Bi3GaP4 (Pm)

This crystal was modelled from In3GaP4 (Pm; itself made from InP by substitution) by replacing In by Bi.

r2SCAN: meta-GGA DFT (our DFT code), gave the structure
PBEsol: plane-wave DFT (our DFT code), relaxed for itself

Computing times, on virtual CPUs of a shared Intel Xeon server
Method | k-points | One run
r2SCAN (our DFT code) | 6×9×5 | 4 min on 2 CPUs
r2SCAN (VASP) | 6×9×5 | not given
PBEsol (our DFT code) | 6×9×5 | 4.6 min on 1 CPU
r2SCAN+SOC (our DFT code) | 6×9×5 | 5.8 min on 6 CPUs
HSE06 (our DFT code) | 6×9×5 | 3.1 min on 12 CPUs
HSEsol+SOC (our DFT code) | 3×5×3 | 8.4 min on 8 CPUs
One run is the wall time to compute the 8-atom cell from scratch, at fixed geometry with those k-points, plus any analysis of its bands, orbitals and charges, which differs between methods.

The cell's proportions changed by 45% as it relaxed. A machine-learned potential finds that this structure, once disturbed, distorts and gains at least 48 meV per atom. The formation energy's elemental references include orthorhombic P. The density of states is a broadened average over interpolated bands, and can be 20% or more from the value at the Fermi level itself.

The crystal is monoclinic (Pm). Its primitive cell in fractional coordinates:
a, b, c = 6.163, 4.01, 9.492 Å; α, β, γ = 90°, 95.35°, 90°
P 0.1477 0.5 0.153
P 0.5698 0.5 0.885
P 0.0449 0 0.6661
P 0.6428 0 0.2696
Ga 0.5327 0.5 0.1504
Bi 0.0097 0.5 0.8551
Bi 0.4799 0 0.6948
Bi 0.0725 0 0.326

Method | Formation energy (eV/atom) | Volume per atom (Å³) | Density of states at E_F (states/eV per atom)
r2SCAN | 0.134 | 29.20 | 0.21
PBEsol | 0.160 | 27.36 | 0.27

It has no band gap in r2SCAN, and the states at the Fermi level are mainly P p and Bi p. It has none in HSE06 either. The machine-learned potential SevenNet-0 has no result, as it relaxes the crystal to another structure.

In r2SCAN it is unstable against its elements.